Relaxed structures: Ge2SnSe2Te2

In Ge2SnSe2Te2, every Sn atom was replaced by Ti, Rh or Pb. Each began in the structure of Ge2SnSe2Te2, and the atoms and the lattice relaxed within its symmetry.

Ge2SnSe2Te2 (C2/m), relaxed in rev-vdW-DF2 (Quantum ESPRESSO):
{"group": "C2/m", "cell": {"a": 12.245, "b": 3.917, "c": 8.821, "beta": 115.42}, "sites": [["Ge", "4i", 0.2411, 0.5, 0.8453], ["Se", "4i", 0.2297, 0, 0.653], ["Sn", "2a", 0, 0, 0], ["Te", "4i", 0.0092, 0.5, 0.2642]]}

Ge2TiSe2Te2 (C2/m), held on the lattice of Ge2SnSe2Te2, relaxed in rev-vdW-DF2 (Quantum ESPRESSO):
{"group": "C2/m", "cell": {"a": 12.244, "b": 3.916, "c": 8.821, "beta": 115.4}, "sites": [["Ge", "4i", 0.1884, 0, 0.3093], ["Se", "4i", 0.1615, 0, 0.5795], ["Te", "4i", 0.0886, 0.5, 0.87], ["Ti", "2a", 0, 0, 0]]}
